Relaxed structures: MnSb

Superlattices of MnSb and MnAs were built with (0001) interfaces. Each has n planes of Sb and then n of As, and n was varied. Each stands free: its atoms and lattice relaxed, so the two kinds of layer share one in-plane lattice. The two pure crystals are given unstrained, in the same structure.

Mn2SbAs (P-6m2), 1 + 1 superlattice, spin-polarized, relaxed in PBEsol (VASP):
{"group": "P-6m2", "cell": {"a": 3.735, "c": 5.581}, "sites": [["As", "1e", "2/3", "1/3", 0], ["Mn", "2g", 0, 0, 0.2283], ["Sb", "1d", "1/3", "2/3", 0.5]]}

Mn2SbAs (P-6m2), 3 + 3 superlattice, spin-polarized, relaxed in PBEsol (VASP):
{"group": "P-6m2", "cell": {"a": 3.743, "c": 16.554}, "sites": [["As", "1c", "1/3", "2/3", 0], ["As", "2i", "2/3", "1/3", 0.1577], ["Mn", "2g", 0, 0, 0.0782], ["Mn", "2g", 0, 0, 0.2327], ["Mn", "2g", 0, 0, 0.4116], ["Sb", "1f", "2/3", "1/3", 0.5], ["Sb", "2h", "1/3", "2/3", 0.3235]]}

Mn2SbAs (P-3m1), 4 + 4 superlattice, spin-polarized, relaxed in PBEsol (VASP):
{"group": "P-3m1", "cell": {"a": 3.747, "c": 22.047}, "sites": [["As", "2d", "1/3", "2/3", 0.1769], ["As", "2d", "1/3", "2/3", 0.941], ["Mn", "1a", 0, 0, 0], ["Mn", "1b", 0, 0, 0.5], ["Mn", "2c", 0, 0, 0.1173], ["Mn", "2c", 0, 0, 0.2335], ["Mn", "2c", 0, 0, 0.3677], ["Sb", "2d", "1/3", "2/3", 0.4339], ["Sb", "2d", "1/3", "2/3", 0.6985]]}
